NaCuZnSnSe4 (I-4)

NaCuZnSnSe4 was built from AgCuHgSnSe4 (I-4) by replacing Ag by Na, then replacing Hg by Zn.

r2SCAN: meta-GGA DFT (our DFT code), gave the structure
HSE06: hybrid DFT (our DFT code), relaxed for itself
PBEsol: plane-wave DFT (our DFT code), relaxed for itself
PET-MAD-S 1.6: machine-learned potential, relaxed for itself

Computing times, on virtual CPUs of a shared AMD EPYC server
Method | k-points | One run
r2SCAN (our DFT code) | 6×6×6 | 94 s on 1 CPU
PBEsol (our DFT code) | 6×6×6 | 58 s on 1 CPU
r2SCAN+D3(BJ) (GPAW) | 6×6×6 | not given
HSE06 (our DFT code) | 3×3×3 | 68 s on 1 CPU
HISS (our DFT code) | 3×3×3 | 94 s on 1 CPU
PET-MAD-S 1.6 | n/a | under 1 s on 1 CPU
One run is the wall time to compute the 8-atom cell from scratch, at fixed geometry with those k-points, plus any analysis of its bands, orbitals and charges, which differs between methods. Semilocal runs correct the energies, forces and stresses of HSE06 (our DFT code) and HISS (our DFT code) for a coarse k-mesh, and a single run's time leaves them out.

The HSE06 k-mesh is coarse, which can put its gap about 0.05 eV off.

The crystal is tetragonal (I-4). Its primitive cell in POSCAR format:
NaCuZnSnSe4
1.0
2.6004 -6.6884 0
7.1671 0.3591 0
-4.8838 3.1647 4.1989
Cu Se Na Sn Zn
1 4 1 1 1
Direct
0.25 0.75 0.5
0.8697 0.4117 0.0181
0.5883 0.6064 0.458
0.3936 0.8516 0.9819
0.1484 0.1303 0.542
0 0 0
0.75 0.25 0.5
0.5 0.5 0

Na has 4 Se at 2.74 Å; Zn has 4 Se at 2.46 Å; Cu has 4 Se at 2.45 Å.

Band gap (eV): r2SCAN gives 0.50, HSE06 gives 1.34, PBEsol gives 0.15
Formation energy (eV/atom): r2SCAN gives −0.643, HSE06 gives −0.662, PBEsol gives −0.496, PET-MAD-S 1.6 gives −0.659
Volume per atom (Å³): r2SCAN gives 25.65, HSE06 gives 26.05, PBEsol gives 25.23, PET-MAD-S 1.6 gives 25.68
Bulk modulus (GPa): PBEsol gives 48, PET-MAD-S 1.6 gives 46
Harmonic-mean electron mass (m_e): r2SCAN gives 0.108, HSE06 gives 0.153
Harmonic-mean hole mass (m_e): r2SCAN gives 0.33, HSE06 gives 0.44

In r2SCAN the gap is direct; the valence edge is mainly Se p and Cu d. The hybrid HISS in our DFT code disagrees on the band gap, giving 1.86 eV.

At 0 K, r2SCAN finds no imaginary vibration at the zone centre.